Relaxed structures: W4TiCN4

In W4TiCN4, every W atom was replaced by V or Cr. Each began in the structure of W4TiCN4, and the atoms and the lattice relaxed within its symmetry.

W4TiCN4 (P3m1), relaxed in PBE (Quantum ESPRESSO):
{"group": "P3m1", "cell": {"a": 2.887, "c": 14.294}, "sites": [["C", "1a", 0, 0, 0.0029], ["N", "1a", 0, 0, 0.1994], ["N", "1a", 0, 0, 0.3986], ["N", "1a", 0, 0, 0.6037], ["N", "1a", 0, 0, 0.7966], ["Ti", "1b", "1/3", "2/3", 0.9006], ["W", "1b", "1/3", "2/3", 0.0969], ["W", "1b", "1/3", "2/3", 0.299], ["W", "1b", "1/3", "2/3", 0.5002], ["W", "1b", "1/3", "2/3", 0.7022]]}

V4TiCN4 (P3m1), held on the lattice of W4TiCN4, spin-polarized, relaxed in PBE (Quantum ESPRESSO):
{"group": "P3m1", "cell": {"a": 2.887, "c": 14.294}, "sites": [["C", "1a", 0, 0, 0.0094], ["N", "1a", 0, 0, 0.2087], ["N", "1a", 0, 0, 0.4014], ["N", "1a", 0, 0, 0.5956], ["N", "1a", 0, 0, 0.7881], ["Ti", "1b", "1/3", "2/3", 0.8988], ["V", "1b", "1/3", "2/3", 0.1019], ["V", "1b", "1/3", "2/3", 0.3014], ["V", "1b", "1/3", "2/3", 0.4987], ["V", "1b", "1/3", "2/3", 0.6961]]}
